MoV2S6 (R-3)

This crystal was modelled from MoSn2S6 (R-3; itself made from SnS2 by substitution) by replacing Sn by V.

Our DFT code relaxed the cell in rVV10, with our DFT code's soft PAW datasets, plane waves to 420 eV, Gaussian smearing of 0.1 eV. That geometry also served for the hybrid HSE06 (our DFT code). A copy was also relaxed with r2SCAN+rVV10 (our DFT code).

Computing times, on virtual CPUs of a shared AMD EPYC server
Method | k-points | One run
rVV10 (our DFT code) | 6×6×6 | 22 s on 1 CPU
r2SCAN+rVV10 (our DFT code) | 6×6×6 | 28 s on 1 CPU
r2SCAN-L (VASP) | 6×6×6 | not given
HSE06 (our DFT code) | 6×6×6 | 59 s on 4 CPUs
HISS (our DFT code) | 3×3×3 | 52 s on 1 CPU
PBEsol+DMFT (w2dynamics) | 8×8×8 | not given
One run is the wall time to compute the 9-atom cell from scratch, at fixed geometry with those k-points, plus any analysis of its bands, orbitals and charges, which differs between methods. DMFT's k-points and times are for primitive cells, which can have fewer atoms, and one run covers its bands and all the iterations of its loop.

The cell's proportions changed by 24% as it relaxed. rVV10: This metal's phonons change too much with the k-mesh or smearing to give. The formation energy's elemental references include the S8 molecule. HSE06 tends to make a metal's bands too wide and its moments too large, so a GGA is often nearer to measurement. The density of states is a broadened average over interpolated bands, and can be 20% or more from the value at the Fermi level itself. The geometry comes from the rVV10 functional, which tends to make lattice constants too large, by up to about 3%.

The crystal is trigonal (R-3). Its primitive cell in POSCAR format:
MoV2S6
1.0
2.8015 1.6174 5.9055
-2.8015 1.6174 5.9055
0 -3.2348 5.9055
S Mo V
6 1 2
Direct
0.7429 0.0844 0.427
0.2571 0.9156 0.573
0.427 0.7429 0.0844
0.9156 0.573 0.2571
0.0844 0.427 0.7429
0.573 0.2571 0.9156
0 0 0
0.6664 0.6664 0.6664
0.3336 0.3336 0.3336

Property | rVV10 | HSE06 | r2SCAN+rVV10
Formation energy (eV/atom) | −0.892 | n/a | −0.986
Volume per atom (Å³) | 17.84 | n/a | 17.37
Bulk modulus (GPa) | 50 | n/a | 50
Density of states at E_F (states/eV per atom) | 0.63 | 0.45 | 0.56
Shear modulus (GPa) | 32 | n/a | 35

It has no band gap in rVV10, and the states at the Fermi level are mainly V d, S p and Mo d. It has none in HSE06 either. Dynamical mean-field theory (PBEsol+DMFT in w2dynamics; U = 3.2 eV and J = 0.53 eV on Mo d; U = 4.9 eV and J = 0.64 eV on V d; a static U of 3 eV on S p) describes the paramagnet at 600 K. Such results depend on U and J, and some true Mott insulators stay metals. The paramagnet is a Fermi liquid. It has a mass enhancement of 1.3 and no large unscreened d moment.

At 0 K, rVV10 finds no imaginary vibration at the zone centre, though r2SCAN+rVV10 finds a vibration that is very soft or unstable.